Crystal record: NbAlC2 (P4/mmm)

NbAlC2 was derived from HfTiC2 (P4/mmm; itself made from HfTiN2 by substitution) by replacing Ti by Al, then replacing Hf by Nb.

Quantum ESPRESSO relaxed the cell in PBEsol, with PseudoDojo 0.4.1 norm-conserving PBEsol pseudopotentials, cutoffs of 80 Ry for the orbitals and 320 Ry for the density, and Gaussian smearing of 0.1 eV. A copy was also relaxed with the machine-learned potential PET-OMat-S and TPSS (VASP).

Computing times, on virtual CPUs of a shared server
Method | k-points | One run
PBEsol (Quantum ESPRESSO) | 13×13×9 | 2.1 min on 1 CPU
TPSS (VASP) | 13×13×9 | not given
PET-OMat-S | n/a | under 1 s on 1 CPU
One run is the wall time to compute the 4-atom cell from scratch, at fixed geometry with those k-points, plus any analysis of its bands, orbitals and charges, which differs between methods.

The density of states is a broadened average over interpolated bands, and can be 20% or more from the value at the Fermi level itself. PBEsol: This metal's phonons change too much with the k-mesh or smearing to give. The formation energy's elemental references include diamond-cubic C. The Fermi velocity is from interpolated bands, which at times puts it 10 to 20% too low.

Property | PBEsol | PET-OMat-S | TPSS
Formation energy (eV/atom) | −0.084 | −0.012 | −0.173
Volume per atom (Å³) | 10.39 | 10.75 | 10.60
Bulk modulus (GPa) | n/a | 242 | n/a
Density of states at E_F (states/eV per atom) | 0.24 | n/a | 0.23
Shear modulus (GPa) | n/a | 167 | n/a
Debye temperature from elasticity (K) | n/a | 818 | n/a
Mean Fermi velocity (10⁵ m/s) | 4.8 | n/a | 4.8

It has no band gap in PBEsol, and the states at the Fermi level are mainly C p and Nb d.

At 0 K, PBEsol finds no imaginary vibration at the zone centre, though PET-OMat-S finds it unstable, with imaginary vibration in a supercell of 32 atoms (down to 37i cm⁻¹).

The crystal is tetragonal (P4/mmm). Its primitive cell in extended XYZ format, in Å:
4
Lattice="3.0809 0 0 0 3.0809 0 0 0 4.3791" pbc="T T T"
C 0 0 2.19
C 1.54 1.54 0
Al 1.54 1.54 2.19
Nb 0 0 0